KLi7Ni2O6 (C2/m)

The starting structure is that of RbNa7Co2O6 (C2/m), with Co replaced by Ni, Rb replaced by K, and Na replaced by Li.

Method
VASP relaxed the atoms and the lattice in PBE+U, with PBE PAW potentials (Li_sv, O, K_sv, Ni_pv), a 520 eV cutoff, Gaussian smearing of 0.05 eV, U = 6.2 eV on Ni d and 7×7×2 k-points along the computed cell's own vectors. r2SCAN was run once at that geometry, with no U, from the same starting spins. The spins are collinear and spin–orbit coupling is left out, so no moment has an orbital part. An atom's moment is the part within a sphere round it, so the atoms' moments needn't add up to the cell's. In a test, such moments on V to Ni lay typically 0.2 to 0.4 μB from measured ordered moments. In a test, a search of spin orders like the one below ended with antiparallel spins for three in four known antiferromagnets, and with parallel ones for seven in eight ferromagnets.

Computing times, on virtual CPUs of a shared server
Method | k-points | Work | Runs | Total CPU time
PBE+U (VASP) | 7×7×2 | 1 cell of 16 atoms, relaxed | 9 | 1.7 h
r2SCAN (VASP) | 7×7×2 | 1 cell of 16 atoms, fixed geometry | 1 | 48 min
A total includes any relaxation, mostly from another method's geometry, and further runs for band edges, spin states, other properties or references, whose cells and meshes can differ.

A machine-learned potential finds that the relaxed structure, once disturbed, distorts and gains about 7 meV per atom or more. The PBE+U formation energy is against the pure elements, each relaxed by the same method but with no U on Ni. It includes the fitted corrections of Wang et al. (2021) that the Materials Project uses: −0.687 eV for each O and −2.541 eV for each Ni. In a test on known compounds, such values lay typically 0.05 eV per atom from measured enthalpies, and over 0.18 in one case of ten. It doesn't show whether the crystal is stable against other compounds.

Results
Net spin moment of the 16-atom cell: PBE+U gives 0.00 μB, r2SCAN gives 0.00 μB
Formation energy: PBE+U gives −1.731 eV/atom
Volume: PBE+U gives 11.30 Å³ per atom

In PBE+U the state given has antiparallel spins that cancel, and a gap at the computed k-points. Its spins started with sizes of 3 μB on Ni. The crystal was first relaxed from a start with parallel spins, and one other pattern of signs was then tried at that geometry. That lay 2 meV per atom of Ni below the first state, so it was relaxed in its turn and is the one given. The first had parallel spins, with a net moment of 4.00 μB for this cell. So small a difference leaves the true order open. The relaxation kept the symmetry of the atoms and their starting spins. Any distortions of under 0.02 Å were then averaged out.

Structure
The crystal is monoclinic (C2/m). Its 16-atom cell in JSON:
{"lattice_angstrom": [[5.0266, -1.8055, 0.1332], [5.0266, 1.8055, 0.1332], [0.0317, 0.0, 9.9595]], "species": ["Li", "Li", "Li", "Li", "Li", "Li", "Li", "O", "O", "O", "O", "O", "O", "K", "Ni", "Ni"], "fractional": [[0.1812, 0.1812, 0.2373], [0.2656, 0.2656, 0.5942], [0.7547, 0.7547, 0.0855], [0.7344, 0.7344, 0.4058], [0.8188, 0.8188, 0.7627], [0.2453, 0.2453, 0.9145], [0.5, 0.5, 0.0], [0.3853, 0.3853, 0.7556], [0.3343, 0.3343, 0.0905], [0.6657, 0.6657, 0.9095], [0.316, 0.316, 0.3975], [0.6147, 0.6147, 0.2444], [0.684, 0.684, 0.6025], [0.0, 0.0, 0.5], [0.4313, 0.4313, 0.2488], [0.5687, 0.5687, 0.7512]]}

Spin moments in μB, in the same order of atoms:
PBE+U: 0.00 0.00 0.00 0.00 0.00 0.00 0.00 −0.09 0.10 −0.10 0.11 0.09 −0.11 0.00 1.63 −1.63
r2SCAN: 0.00 0.00 0.00 0.00 0.00 0.00 0.00 −0.15 0.15 −0.15 0.17 0.15 −0.17 0.00 1.46 −1.46